Computed properties of RbNaPb2As2 (P3m1)

The starting structure is a calculated one from the Open Quantum Materials Database.

How was it computed?
Our DFT code relaxed the cell in HSE06, with our DFT code's soft PAW datasets, plane waves to 420 eV, Gaussian smearing of 0.02 eV. That geometry also served for r2SCAN+rVV10 (VASP). A copy was also relaxed with r2SCAN (our DFT code) and the machine-learned potential MACE-MPA-0.

Computing times, on virtual CPUs of a shared AMD EPYC server
Method | k-points | One run
HSE06 (our DFT code) | 7×7×2 | 84 s on 2 CPUs
HSE06 (VASP) | 7×7×2 | not given
r2SCAN (our DFT code) | 7×7×2 | 44 s on 1 CPU
r2SCAN+rVV10 (VASP) | 7×7×2 | not given
MS1 (VASP) | 7×7×2 | not given
HISS (our DFT code) | 4×4×1 | 44 s on 1 CPU
G0W0@PBEsol (VASP) | 5×5×2 | not given
MACE-MPA-0 | n/a | under 1 s on 1 CPU
One run is the wall time to compute the 6-atom cell from scratch, at fixed geometry with those k-points, plus any analysis of its bands, orbitals and charges, which differs between methods.

Spin-orbit coupling is left out of the properties listed below, though the crystal holds Pb.

Where are the atoms?
The crystal is trigonal (P3m1). Its primitive cell in POSCAR format:
RbNaPb2As2
1.0
4.2713 0 0
-2.1356 3.6991 0
0 0 12.2536
Na As Rb Pb
1 2 1 2
Direct
0.3333 0.6667 0.4962
0 0 0.637
0.3333 0.6667 0.1868
0 0 0.0012
0.6667 0.3333 0.2974
0.6667 0.3333 0.7494

Na has 3 As at 3.01 Å.

What is known of its stability?
At 0 K, PBEsol in our DFT code finds no imaginary vibration at the zone centre.

What does the calculation predict?
Property | Method and value
Band gap (eV) | HSE06 gives 0.51, r2SCAN gives 0.44, r2SCAN+rVV10 gives 0.42
Formation energy (eV/atom) | HSE06 gives −0.345, r2SCAN gives −0.431, MACE-MPA-0 gives −0.281
Volume per atom (Å³) | HSE06 gives 32.27, r2SCAN gives 32.03, MACE-MPA-0 gives 33.50
Bulk modulus (GPa) | MACE-MPA-0 gives 22
Harmonic-mean electron mass (m_e) | r2SCAN gives 0.301, r2SCAN+rVV10 gives 0.292
Harmonic-mean hole mass (m_e) | r2SCAN gives 0.38, r2SCAN+rVV10 gives 0.38
Shear modulus (GPa) | MACE-MPA-0 gives 10

In HSE06 the gap is indirect; the conduction edge is mainly Pb p and As p.